Relaxed structures: CoPd5As

One point defect at a time was put into CoPd5As: Co vacancy; Pd-on-As antisite; Pd vacancy (12-fold site). The perfect cell has 28 atoms. Its lattice was held, and the atoms relaxed.

CoPd5As (P4/mmm), spin-polarized, relaxed in r2SCAN:
{"group": "P4/mmm", "cell": {"a": 3.939, "c": 6.891}, "sites": [["As", "1d", 0.5, 0.5, 0.5], ["Co", "1a", 0, 0, 0], ["Pd", "1c", 0.5, 0.5, 0], ["Pd", "4i", 0, 0.5, 0.2785]]}

A neutral Co vacancy in CoPd5As (P4/mmm), 28-atom cell, spin-polarized, relaxed in r2SCAN:
{"group": "I4/mmm", "cell": {"a": 5.57, "c": 27.564}, "sites": [["As", "8g", 0, 0.5, 0.1239], ["Co", "2b", 0, 0, 0.5], ["Co", "4e", 0, 0, 0.2505], ["Pd", "4c", 0, 0.5, 0], ["Pd", "4d", 0, 0.5, 0.25], ["Pd", "16m", 0.2493, 0.2493, 0.4308], ["Pd", "16m", 0.2496, 0.2496, 0.1801]]}

A neutral Co vacancy in CoPd5As (P4/mmm), 28-atom cell, spin-polarized, relaxed in PBEsol:
{"group": "I4/mmm", "cell": {"a": 5.505, "c": 27.398}, "sites": [["As", "8g", 0, 0.5, 0.1239], ["Co", "2b", 0, 0, 0.5], ["Co", "4e", 0, 0, 0.2503], ["Pd", "4c", 0, 0.5, 0], ["Pd", "4d", 0, 0.5, 0.25], ["Pd", "16m", 0.249, 0.249, 0.4313], ["Pd", "16m", 0.2497, 0.2497, 0.1807]]}

A neutral Pd-on-As antisite in CoPd5As (P4/mmm), 28-atom cell, spin-polarized, relaxed in r2SCAN:
{"group": "I4/mmm", "cell": {"a": 5.57, "c": 27.564}, "sites": [["As", "2a", 0, 0, 0], ["As", "4e", 0, 0, 0.2494], ["Co", "8g", 0, 0.5, 0.1252], ["Pd", "2b", 0, 0, 0.5], ["Pd", "4e", 0, 0, 0.1281], ["Pd", "4e", 0, 0, 0.3748], ["Pd", "16m", 0.2447, 0.2447, 0.0593], ["Pd", "16m", 0.2488, 0.2488, 0.3047]]}

A neutral Pd-on-As antisite in CoPd5As (P4/mmm), 28-atom cell, spin-polarized, relaxed in PBEsol:
{"group": "I4/mmm", "cell": {"a": 5.505, "c": 27.398}, "sites": [["As", "2a", 0, 0, 0], ["As", "4e", 0, 0, 0.2494], ["Co", "8g", 0, 0.5, 0.1253], ["Pd", "2b", 0, 0, 0.5], ["Pd", "4e", 0, 0, 0.1277], ["Pd", "4e", 0, 0, 0.3745], ["Pd", "16m", 0.2451, 0.2451, 0.0599], ["Pd", "16m", 0.2489, 0.2489, 0.3051]]}

A neutral Pd vacancy (12-fold site) in CoPd5As (P4/mmm), 28-atom cell, spin-polarized, relaxed in r2SCAN:
{"group": "I4/mmm", "cell": {"a": 5.57, "c": 27.564}, "sites": [["As", "4e", 0, 0, 0.1234], ["As", "4e", 0, 0, 0.3773], ["Co", "4c", 0, 0.5, 0], ["Co", "4d", 0, 0.5, 0.25], ["Pd", "2b", 0, 0, 0.5], ["Pd", "4e", 0, 0, 0.2499], ["Pd", "16m", 0.2476, 0.2476, 0.0671], ["Pd", "16m", 0.2498, 0.2498, 0.3205]]}

A neutral Pd vacancy (12-fold site) in CoPd5As (P4/mmm), 28-atom cell, spin-polarized, relaxed in PBEsol:
{"group": "I4/mmm", "cell": {"a": 5.505, "c": 27.398}, "sites": [["As", "4e", 0, 0, 0.1234], ["As", "4e", 0, 0, 0.3775], ["Co", "4c", 0, 0.5, 0], ["Co", "4d", 0, 0.5, 0.25], ["Pd", "2b", 0, 0, 0.5], ["Pd", "4e", 0, 0, 0.25], ["Pd", "16m", 0.2472, 0.2472, 0.066], ["Pd", "16m", 0.2498, 0.2498, 0.3199]]}
